Relaxed structures: BaOsFeO6

The Fe and Os atoms of BaOsFeO6 were arranged in different patterns on the sites that they share. All patterns used one cell of 18 atoms with 4 of these sites, and the atoms and the lattice relaxed.

BaOsFeO6 (P312), spin-polarized, relaxed in r2SCAN (VASP):
{"group": "P312", "cell": {"a": 5.138, "c": 5.613}, "sites": [["Ba", "1e", "2/3", "1/3", 0], ["Fe", "1b", 0, 0, 0.5], ["O", "6l", 0.0611, 0.3284, 0.6878], ["Os", "1d", "1/3", "2/3", 0.5]]}

BaOsFeO6 (P312), spin-polarized, relaxed in PBEsol (GPAW) (doubtful):
{"group": "P312", "cell": {"a": 5.111, "c": 5.588}, "sites": [["Ba", "1a", 0, 0, 0], ["Fe", "1d", "1/3", "2/3", 0.5], ["O", "6l", 0.0035, 0.3915, 0.685], ["Os", "1f", "2/3", "1/3", 0.5]]}

BaOsFeO6 (P-31m), spin-polarized, relaxed in PBEsol (GPAW) (doubtful: two programs disagree under PBEsol):
{"group": "P-31m", "cell": {"a": 5.153, "c": 11.192}, "sites": [["Ba", "2e", 0, 0, 0.2283], ["Fe", "2c", "1/3", "2/3", 0], ["O", "6k", 0, 0.3808, 0.5927], ["O", "6k", 0, 0.3988, 0.092], ["Os", "2d", "1/3", "2/3", 0.5]]}
